YNbS4 (I41/a)

YNbS4 was derived from YNbO4 (I41/a) by replacing O by S.

How was it computed?
HSE06: hybrid DFT (VASP), gave the structure
G0W0@r2SCAN: many-body GW (VASP), at the HSE06 geometry
r2SCAN: meta-GGA DFT (VASP), relaxed for itself

Computing times, on virtual CPUs of a shared Intel Xeon server
Method | k-points | One run
HSE06 (VASP) | 3×3×3 | 18 min on 16 CPUs
r2SCAN (VASP) | 5×5×5 | 4.3 min on 6 CPUs
G0W0@r2SCAN (VASP) | 3×3×3 | 40 min on 16 CPUs
evGW0@r2SCAN (VASP) | 3×3×3 | 54 min on 16 CPUs
One run is the wall time to compute the 12-atom cell from scratch, at fixed geometry with those k-points, plus any analysis of its bands, orbitals and charges, which differs between methods. Semilocal runs correct the energies, forces and stresses of HSE06 (VASP) for a coarse k-mesh, and a single run's time leaves them out.

A machine-learned potential finds that this structure, once disturbed, distorts and gains at least 64 meV per atom. The G0W0@r2SCAN gap is rough, as its basis and k-mesh aren't fully converged. The formation energy's elemental references include the S8 molecule. The HSE06 k-mesh is coarse, which can put its gap about 0.05 eV off.

Where are the atoms?
The crystal is tetragonal (I41/a). Its primitive cell in extended XYZ format, in Å:
12
Lattice="-3.1283 3.1283 6.9567 3.1283 -3.1283 6.9567 3.1283 3.1283 -6.9567" pbc="T T T"
S 0.998 1.69 5.789
S 2.13 -1.69 4.646
S 1.438 0.998 2.31
S 1.69 -0.998 8.125
S 2.13 1.438 -1.168
S 4.126 1.69 4.646
S 4.818 -0.998 2.31
S 1.438 4.126 1.168
Y 0 3.128 3.478
Y 0 0 0
Nb 3.128 0 3.478
Nb 0 0 6.957

What does the calculation predict?
Property | HSE06 | G0W0@r2SCAN | r2SCAN
Band gap (eV) | 1.73 | 1.94 | 1.15
Formation energy (eV/atom) | −1.365 | n/a | −1.482
Volume per atom (Å³) | 22.69 | n/a | 22.91
Harmonic-mean electron mass (m_e) | n/a | n/a | 1.135

In HSE06 the gap is direct; the valence edge is mainly S p; the conduction edge is mainly Nb d. The self-consistent evGW0@r2SCAN in the program VASP gives a band gap of 2.06 eV.

What is known of its stability?
At 0 K, the machine-learned potential MACE-MPA-0+D3(BJ) finds it unstable against strain.